Relaxed structures: Al6P3As2Sb

Shear strain was applied to Al6P3As2Sb between [010] and [001]. The strain is the decrease of the right angle between them, in hundredths of a radian. Indices refer to the conventional cell of the ordered crystal (C2). On the tetragonal axes of the simpler crystal in which As and Sb aren't told apart, [001] is of the type <111> and [010] is of the type <110>. Only the atoms relaxed in the strained cells.

Al6P3As2Sb (C2), +1.2% shear strain between [010] and [001], relaxed in PBEsol (VASP):
12
Lattice="-2.8369 -2.0171 5.9939 2.8129 -1.9832 5.9939 0.048 7.9987 0" pbc="T T T"
As -0.453 2.036 2.017
P -0.434 5.959 2
Al 0.848 -0.032 2.134
Al -1.85 1.961 4.018
Sb -0.491 -1.995 5.995
Al 1.013 0.13 5.968
P -0.46 2.001 5.993
Al 1.031 3.87 6.02
Al -1.847 2.005 7.969
Al 0.874 4.03 9.854
P -0.481 -1.96 9.985
As -0.455 1.969 9.973

Al6P3As2Sb (C2), +2.4% shear strain between [010] and [001], relaxed in PBEsol (VASP):
12
Lattice="-2.8489 -2.0341 5.9939 2.8009 -1.9663 5.9939 0.096 7.9987 0" pbc="T T T"
As -0.441 2.039 2.018
P -0.399 5.96 1.998
Al 0.847 -0.032 2.134
Al -1.839 1.945 4.019
Sb -0.503 -1.989 5.996
Al 1.016 0.131 5.968
P -0.448 2.002 5.993
Al 1.052 3.871 6.02
Al -1.834 1.989 7.969
Al 0.9 4.029 9.854
P -0.493 -1.959 9.984
As -0.444 1.972 9.975

Al6P3As2Sb (C2), +3.6% shear strain between [010] and [001], relaxed in PBEsol (VASP):
12
Lattice="-2.8609 -2.051 5.9939 2.7889 -1.9493 5.9939 0.144 7.9987 0" pbc="T T T"
As -0.428 2.043 2.02
P -0.364 5.96 1.997
Al 0.845 -0.032 2.133
Al -1.828 1.929 4.019
Sb -0.515 -1.984 5.997
Al 1.019 0.132 5.968
P -0.437 2.004 5.992
Al 1.074 3.872 6.02
Al -1.82 1.972 7.969
Al 0.926 4.029 9.854
P -0.504 -1.959 9.982
As -0.433 1.975 9.976
